Relaxed structures: MgCdZn2O4

In MgCdZn2O4, every Zn atom was replaced by Co, Cu or Sn. Each began in the structure of MgCdZn2O4, and the atoms and the lattice relaxed within its symmetry.

MgCdCo2O4 (Pm), spin-polarized, not the ground state, relaxed in r2SCAN (VASP):
{"group": "Pm", "cell": {"a": 5.331, "b": 3.317, "c": 5.809, "beta": 90.27}, "sites": [["Cd", "1b", 0.5022, 0.5, 0.8388], ["Co", "1a", 0.5023, 0, 0.3324], ["Co", "1a", 0.9942, 0, 0.6561], ["Mg", "1b", 0.9989, 0.5, 0.1755], ["O", "1a", 0.3596, 0, 0.6368], ["O", "1a", 0.8769, 0, 0.3284], ["O", "1b", 0.3697, 0.5, 0.193], ["O", "1b", 0.9174, 0.5, 0.8389]]}

MgCdCo2O4 (Pm), spin-polarized, not the ground state, relaxed in PBEsol (VASP):
{"group": "Pm", "cell": {"a": 5.365, "b": 3.307, "c": 5.652, "beta": 90.41}, "sites": [["Cd", "1b", 0.5092, 0.5, 0.8347], ["Co", "1a", 0.5054, 0, 0.3325], ["Co", "1a", 0.994, 0, 0.6566], ["Mg", "1b", 0.002, 0.5, 0.179], ["O", "1a", 0.3492, 0, 0.6355], ["O", "1a", 0.8685, 0, 0.3297], ["O", "1b", 0.3727, 0.5, 0.1999], ["O", "1b", 0.9201, 0.5, 0.8322]]}

MgCdCu2O4 (Pm), spin-polarized, relaxed in r2SCAN (VASP):
{"group": "Pm", "cell": {"a": 5.205, "b": 3.416, "c": 5.617, "beta": 95.9}, "sites": [["Cd", "1b", 0.4905, 0.5, 0.8487], ["Cu", "1a", 0.521, 0, 0.3573], ["Cu", "1a", 0.9698, 0, 0.6498], ["Mg", "1b", 0.0126, 0.5, 0.1766], ["O", "1a", 0.3387, 0, 0.6359], ["O", "1a", 0.8758, 0, 0.2889], ["O", "1b", 0.3962, 0.5, 0.2195], ["O", "1b", 0.9167, 0.5, 0.8233]]}

MgCdCu2O4 (Pm), spin-polarized, relaxed in PBEsol (VASP):
{"group": "Pm", "cell": {"a": 5.291, "b": 3.325, "c": 5.632, "beta": 96.19}, "sites": [["Cd", "1b", 0.4937, 0.5, 0.8483], ["Cu", "1a", 0.5308, 0, 0.3695], ["Cu", "1a", 0.9642, 0, 0.644], ["Mg", "1b", 0.0184, 0.5, 0.1756], ["O", "1a", 0.3324, 0, 0.6301], ["O", "1a", 0.8742, 0, 0.2945], ["O", "1b", 0.3961, 0.5, 0.2134], ["O", "1b", 0.9115, 0.5, 0.8245]]}

MgCdSn2O4 (Pm), held on the lattice of MgCdZn2O4, relaxed in r2SCAN (VASP):
{"group": "Pm", "cell": {"a": 5.349, "b": 3.315, "c": 5.821, "beta": 90.24}, "sites": [["Cd", "1b", 0.5085, 0.5, 0.817], ["Mg", "1b", 0.9815, 0.5, 0.1847], ["O", "1a", 0.0389, 0, 0.3258], ["O", "1a", 0.305, 0, 0.666], ["O", "1b", 0.345, 0.5, 0.1465], ["O", "1b", 0.9551, 0.5, 0.8691], ["Sn", "1a", 0.465, 0, 0.328], ["Sn", "1a", 0.9222, 0, 0.6629]]}

MgCdSn2O4 (Pm), held on the lattice of MgCdZn2O4, relaxed in PBEsol (VASP):
{"group": "Pm", "cell": {"a": 5.349, "b": 3.317, "c": 5.804, "beta": 90.25}, "sites": [["Cd", "1b", 0.5086, 0.5, 0.8168], ["Mg", "1b", 0.9792, 0.5, 0.1854], ["O", "1a", 0.0413, 0, 0.3252], ["O", "1a", 0.3064, 0, 0.6684], ["O", "1b", 0.3459, 0.5, 0.1459], ["O", "1b", 0.9503, 0.5, 0.8682], ["Sn", "1a", 0.4685, 0, 0.3292], ["Sn", "1a", 0.921, 0, 0.661]]}
